Relaxed structures: SiSe2

The amount of Cl in SiSe2 was varied, by putting it in place of one Se atom in cells of 36, 24 and 6 atoms. In each cell the atoms and the lattice relaxed.

Cl substituting for Se in SiSe2 (Ibam), 6.25% Cl, relaxed in PBE+D3(BJ) (VASP):
24
Lattice="-5.6606 -0.003 5.8187 -5.6606 -0.003 -5.8187 -0.0052 -9.6909 5.8187" pbc="T T T"
Si -5.76 -0.115 -4.295
Se -4.319 -1.218 -2.889
Se -7.168 -6.058 0
Se -4.105 -3.586 0
Se -1.378 -1.291 0
Se -6.928 -1.156 0
Si -8.463 -4.836 1.457
Si -2.838 -4.844 1.455
Se -6.964 -8.439 2.915
Se -9.773 -6.066 2.889
Se -4.113 -6.063 2.93
Se -7.187 -3.613 2.929
Se -1.527 -3.61 2.89
Se -4.319 -1.218 2.889
Si -5.76 -0.115 4.295
Si -5.62 -9.64 4.369
Si -8.498 -4.847 4.364
Si -2.802 -4.833 4.361
Cl -10.135 -8.588 5.819
Se -4.328 -8.412 5.819
Se -7.258 -6.126 5.819
Se -4.089 -3.606 5.819
Si -5.62 -9.64 7.268
Se -6.964 -8.439 8.722

Cl substituting for Se in SiSe2 (Ibam), 25% Cl, spin-polarized, relaxed in PBE+D3(BJ) (VASP):
6
Lattice="-0.6151 -0.0652 6.3176 5.6116 0.1004 -0.6463 -3.0432 4.7845 3.4351" pbc="T T T"
Si -0.096 -0.016 1.838
Se 3.844 1.01 2.514
Se 1.47 3.808 2.806
Cl 0.763 1.35 5.643
Se -2.159 3.363 6.874
Si 2.121 4.804 7.54
